Magnetic moments of TaNb2Mn3Co6 (P63mc)

The starting structure is that of NbCo3 (P63mc), with the Co on one of its sites replaced by Mn, and the Nb on one of its sites replaced by Ta.

Method
VASP relaxed the atoms and the lattice in PBE, with PBE PAW potentials (Mn_pv, Co, Nb_pv, Ta_pv), a 520 eV cutoff, Gaussian smearing of 0.1 eV and 7×7×2 k-points along the computed cell's own vectors. The spins are collinear and spin–orbit coupling is left out, so no moment has an orbital part. An atom's moment is the part within a sphere round it, so the atoms' moments needn't add up to the cell's. In a test, such moments on V to Ni lay typically 0.2 to 0.4 μB from measured ordered moments. In a test, a search of spin orders like the one below ended with antiparallel spins for three in four known antiferromagnets, and with parallel ones for seven in eight ferromagnets.

Computing times, on virtual CPUs of a shared Intel Xeon server
Method | k-points | Work | Runs | Total CPU time
PBE (VASP) | 7×7×2 | 1 cell of 24 atoms, relaxed | 4 | 10 h
A total includes any relaxation, mostly from another method's geometry, and further runs for band edges, spin states, other properties or references, whose cells and meshes can differ.

The PBE formation energy is against the pure elements, each relaxed by the same method, and has no fitted corrections. In a test on known compounds, such values lay typically 0.05 eV per atom from measured enthalpies, and over 0.18 in one case of ten. It doesn't show whether the crystal is stable against other compounds.

Structure
The crystal is hexagonal, P63mc (No. 186), with a = 4.696 Å, c = 15.687 Å. These and the sites are of the conventional cell, and the computed one has 24 atoms.

Element | Site | Position | Spin moment in PBE (μB)
Mn | 6c | 0.5002, 0.0003, 0.4983 | 0.25
Co | 6c | 0.1647, 0.3294, 0.2503 | 0.91
Co | 2b | 2/3, 1/3, 0.3484 | 1.41
Co | 2b | 1/3, 2/3, 0.3713 | 0.97
Co | 2b | 1/3, 2/3, 0.1246 | 0.86
Nb | 2a | 0, 0, 0.3986 | −0.26
Nb | 2a | 0, 0, 0.0906 | −0.15
Ta | 2b | 2/3, 1/3, 0.1708 | −0.21

Results
Net spin moment of the 24-atom cell: PBE gives 11.82 μB
Formation energy: PBE gives −0.115 eV/atom
Volume: PBE gives 12.48 Å³ per atom

In PBE the state given has parallel spins, and no gap or one of under 0.1 eV. Its spins started with sizes of 4 μB on Mn and 2.5 μB on Co. The crystal was first relaxed from a start with parallel spins, and two other patterns of signs were then tried at that geometry. The first state is the one given. The nearest other had antiparallel spins that cancel, and lay 11 meV per atom of Co above it. An order that wasn't tried may lie lower. The relaxation kept the symmetry of the atoms and their starting spins. Any distortions of under 0.02 Å were then averaged out.